Relaxed structures: TiSn2S2Se4

A uniaxial stress strained TiSn2S2Se4 along [11-20]. Positive strain is tensile. The atoms and the rest of the lattice relaxed, so that the only stress is the imposed one.

TiSn2S2Se4 (P3m1), -2% uniaxial strain along [11-20], relaxed in PBE+D3(BJ) (VASP):
{"group": "Cm", "cell": {"a": 6.392, "b": 3.601, "c": 17.83, "beta": 90.4}, "sites": [["S", "2a", 0.1662, 0.5, 0.578], ["S", "2a", 0.3346, 0, 0.745], ["Se", "2a", 0.1654, 0.5, 0.2539], ["Se", "2a", 0.1678, 0.5, 0.908], ["Se", "2a", 0.3325, 0, 0.4212], ["Se", "2a", 0.3335, 0, 0.094], ["Sn", "2a", 0.0003, 0, 0.6615], ["Sn", "2a", 0.0006, 0, 0.0009], ["Ti", "2a", 0.4991, 0.5, 0.3377]]}

TiSn2S2Se4 (P3m1), -1% uniaxial strain along [11-20], relaxed in PBE+D3(BJ) (VASP):
{"group": "Cm", "cell": {"a": 6.378, "b": 3.637, "c": 17.777, "beta": 90.19}, "sites": [["S", "2a", 0.1664, 0.5, 0.5781], ["S", "2a", 0.334, 0, 0.7449], ["Se", "2a", 0.1661, 0.5, 0.254], ["Se", "2a", 0.1672, 0.5, 0.9079], ["Se", "2a", 0.3329, 0, 0.4212], ["Se", "2a", 0.3334, 0, 0.0939], ["Sn", "2a", 0.0002, 0, 0.6615], ["Sn", "2a", 0.0003, 0, 0.0008], ["Ti", "2a", 0.4995, 0.5, 0.3377]]}

TiSn2S2Se4 (P3m1), +1% uniaxial strain along [11-20], relaxed in PBE+D3(BJ) (VASP):
{"group": "Cm", "cell": {"a": 6.351, "b": 3.711, "c": 17.665, "beta": 90.17}, "sites": [["S", "2a", 0.1673, 0.5, 0.7449], ["S", "2a", 0.3331, 0, 0.5781], ["Se", "2a", 0.1662, 0.5, 0.4211], ["Se", "2a", 0.1667, 0.5, 0.0938], ["Se", "2a", 0.333, 0, 0.2543], ["Se", "2a", 0.3338, 0, 0.9078], ["Sn", "2a", 0.0002, 0, 0.6615], ["Sn", "2a", 0.0002, 0, 0.0007], ["Ti", "2a", 0.4996, 0.5, 0.3378]]}

TiSn2S2Se4 (P3m1), +2% uniaxial strain along [11-20], relaxed in PBE+D3(BJ) (VASP):
{"group": "Cm", "cell": {"a": 6.339, "b": 3.748, "c": 17.6, "beta": 90.29}, "sites": [["S", "2a", 0.1677, 0.5, 0.7449], ["S", "2a", 0.3329, 0, 0.5782], ["Se", "2a", 0.1657, 0.5, 0.421], ["Se", "2a", 0.1663, 0.5, 0.0938], ["Se", "2a", 0.3335, 0, 0.2546], ["Se", "2a", 0.3342, 0, 0.9076], ["Sn", "2a", 0.0003, 0, 0.0006], ["Sn", "2a", 0.0003, 0, 0.6615], ["Ti", "2a", 0.499, 0.5, 0.3379]]}

TiSn2S2Se4 (P3m1), +2% uniaxial strain along [11-20], other dimensions held, relaxed in PBE+D3(BJ) (VASP):
{"group": "Cm", "cell": {"a": 6.364, "b": 3.748, "c": 17.724, "beta": 90.0}, "sites": [["S", "2a", 0.1665, 0.5, 0.2559], ["S", "2a", 0.3335, 0, 0.4214], ["Se", "2a", 0.1651, 0.5, 0.5798], ["Se", "2a", 0.1656, 0.5, 0.9066], ["Se", "2a", 0.3346, 0, 0.7449], ["Se", "2a", 0.3349, 0, 0.0914], ["Sn", "2a", 0.0003, 0, 0.9991], ["Sn", "2a", 0.5, 0.5, 0.3387], ["Ti", "2a", 0.4996, 0.5, 0.6622]]}
